Relaxed structures: BN

In BN, one N atom in 18 was replaced by C, S or Se. All runs used one cell of 36 atoms, in which the atoms and the lattice relaxed.

C substituting for N in BN (P63mc), 1 in 18, relaxed in r2SCAN+D3(BJ) (VASP):
{"group": "R3m", "cell": {"a": 7.638, "c": 12.656}, "sites": [["B", "3a", 0, 0, 0.2767], ["B", "3a", 0, 0, 0.6104], ["B", "3a", 0, 0, 0.9433], ["B", "9b", 0.1101, 0.555, 0.7754], ["B", "9b", 0.1107, 0.5554, 0.4436], ["B", "9b", 0.1109, 0.5555, 0.11], ["B", "18c", 0.0003, 0.3329, 0.2766], ["C", "3a", 0, 0, 0.1533], ["N", "3a", 0, 0, 0.4858], ["N", "3a", 0, 0, 0.8188], ["N", "9b", 0.1096, 0.5548, 0.6512], ["N", "9b", 0.1097, 0.5549, 0.9869], ["N", "9b", 0.111, 0.5555, 0.319], ["N", "18c", 0.0011, 0.3333, 0.4857]]}

S substituting for N in BN (P63mc), 1 in 18, relaxed in r2SCAN (VASP):
{"group": "R3m", "cell": {"a": 7.74, "c": 12.84}, "sites": [["B", "3a", 0, 0, 0.2771], ["B", "3a", 0, 0, 0.6086], ["B", "3a", 0, 0, 0.9587], ["B", "9b", 0.0825, 0.5413, 0.4365], ["B", "9b", 0.1091, 0.5545, 0.7781], ["B", "9b", 0.111, 0.222, 0.4426], ["B", "18c", 0.0008, 0.3353, 0.6092], ["N", "3a", 0, 0, 0.1536], ["N", "3a", 0, 0, 0.4853], ["N", "9b", 0.1065, 0.5532, 0.3162], ["N", "9b", 0.1076, 0.5538, 0.6564], ["N", "9b", 0.1107, 0.5554, 0.9857], ["N", "18c", 0.001, 0.3372, 0.8187], ["S", "3a", 0, 0, 0.8225]]}

S substituting for N in BN (P63mc), 1 in 18, relaxed in r2SCAN+D3(BJ) (VASP):
{"group": "R3m", "cell": {"a": 7.721, "c": 12.811}, "sites": [["B", "3a", 0, 0, 0.2771], ["B", "3a", 0, 0, 0.6086], ["B", "3a", 0, 0, 0.9587], ["B", "9b", 0.0825, 0.5413, 0.4365], ["B", "9b", 0.1091, 0.5546, 0.7781], ["B", "9b", 0.111, 0.222, 0.4426], ["B", "18c", 0.0008, 0.3353, 0.6092], ["N", "3a", 0, 0, 0.1536], ["N", "3a", 0, 0, 0.4853], ["N", "9b", 0.1065, 0.5533, 0.3162], ["N", "9b", 0.1076, 0.5538, 0.6564], ["N", "9b", 0.1107, 0.5554, 0.9858], ["N", "18c", 0.001, 0.3372, 0.8188], ["S", "3a", 0, 0, 0.8225]]}

Se substituting for N in BN (P63mc), 1 in 18, relaxed in r2SCAN (VASP):
{"group": "R3m", "cell": {"a": 7.784, "c": 12.912}, "sites": [["B", "3a", 0, 0, 0.298], ["B", "3a", 0, 0, 0.6105], ["B", "3a", 0, 0, 0.9409], ["B", "9b", 0.0733, 0.5366, 0.7679], ["B", "9b", 0.1083, 0.5541, 0.1121], ["B", "9b", 0.1108, 0.2216, 0.7756], ["B", "18c", 0.0003, 0.3349, 0.9422], ["N", "3a", 0, 0, 0.4877], ["N", "3a", 0, 0, 0.8185], ["N", "9b", 0.1047, 0.5523, 0.6486], ["N", "9b", 0.1073, 0.5537, 0.991], ["N", "9b", 0.1106, 0.5553, 0.3193], ["N", "18c", 0.0014, 0.3391, 0.1522], ["Se", "3a", 0, 0, 0.1551]]}

Se substituting for N in BN (P63mc), 1 in 18, relaxed in PBEsol (VASP):
{"group": "R3m", "cell": {"a": 7.765, "c": 12.892}, "sites": [["B", "3a", 0, 0, 0.2987], ["B", "3a", 0, 0, 0.6105], ["B", "3a", 0, 0, 0.9411], ["B", "9b", 0.0725, 0.5362, 0.7677], ["B", "9b", 0.1085, 0.5542, 0.1121], ["B", "9b", 0.1108, 0.2216, 0.7757], ["B", "18c", 0.0001, 0.3348, 0.9421], ["N", "3a", 0, 0, 0.4877], ["N", "3a", 0, 0, 0.8185], ["N", "9b", 0.105, 0.5525, 0.6485], ["N", "9b", 0.1072, 0.5536, 0.9909], ["N", "9b", 0.1106, 0.5553, 0.3193], ["N", "18c", 0.0012, 0.3389, 0.1523], ["Se", "3a", 0, 0, 0.155]]}

Se substituting for N in BN (P63mc), 1 in 18, relaxed in r2SCAN+D3(BJ) (VASP):
{"group": "R3m", "cell": {"a": 7.765, "c": 12.882}, "sites": [["B", "3a", 0, 0, 0.2771], ["B", "3a", 0, 0, 0.6076], ["B", "3a", 0, 0, 0.9647], ["B", "9b", 0.0733, 0.5366, 0.4345], ["B", "9b", 0.1083, 0.5541, 0.7788], ["B", "9b", 0.1108, 0.2216, 0.4423], ["B", "18c", 0.0003, 0.3349, 0.6088], ["N", "3a", 0, 0, 0.1544], ["N", "3a", 0, 0, 0.4851], ["N", "9b", 0.1048, 0.5524, 0.3152], ["N", "9b", 0.1072, 0.5536, 0.6576], ["N", "9b", 0.1105, 0.5553, 0.986], ["N", "18c", 0.0013, 0.339, 0.8189], ["Se", "3a", 0, 0, 0.8217]]}
